Tetragonal SrRh2AsBi from first principles

This crystal was modelled from BaRh2AsP (I4mm; itself made from BaRh2As2 by substitution) by replacing Ba by Sr, then replacing P by Bi.

How was it computed?
PBEsol: plane-wave DFT (VASP), gave the structure
PET-OMat-S: machine-learned potential, relaxed for itself

Computing times, on virtual CPUs of a shared server
Method | k-points | One run
PBEsol (VASP) | 10×10×10 | 2.4 min on 1 CPU
r2SCAN (VASP) | 10×10×10 | 4 min on 2 CPUs
PET-OMat-S | n/a | under 1 s on 1 CPU
One run is the wall time to compute the 5-atom cell from scratch, at fixed geometry with those k-points, plus any analysis of its bands, orbitals and charges, which differs between methods.

The density of states is a broadened average over interpolated bands, and can be 20% or more from the value at the Fermi level itself.

Where are the atoms?
The crystal is tetragonal, I4mm (No. 107), with a = 4.097 Å, c = 13.056 Å. Its sites are Bi 2a (0, 0, 0.6299); As 2a (0, 0, 0.3638); Rh 4b (0, 1/2, 0.2666); Sr 2a (0, 0, 0.9731).

What does the calculation predict?
Formation energy (eV/atom): PBEsol gives −0.603, PET-OMat-S gives −0.596
Volume per atom (Å³): PBEsol gives 21.91, PET-OMat-S gives 23.04
Bulk modulus (GPa): PET-OMat-S gives 60
Density of states at E_F (states/eV per atom): PBEsol gives 0.50
Shear modulus (GPa): PET-OMat-S gives 32
Debye temperature from elasticity (K): PET-OMat-S gives 229
Highest phonon at Γ (cm⁻¹): PET-OMat-S gives 245

It has no band gap in PBEsol, and the states at the Fermi level are mainly Rh d.

What is known of its stability?
At 0 K, local-orbital PBE in the program CP2K finds no imaginary vibration at the zone centre.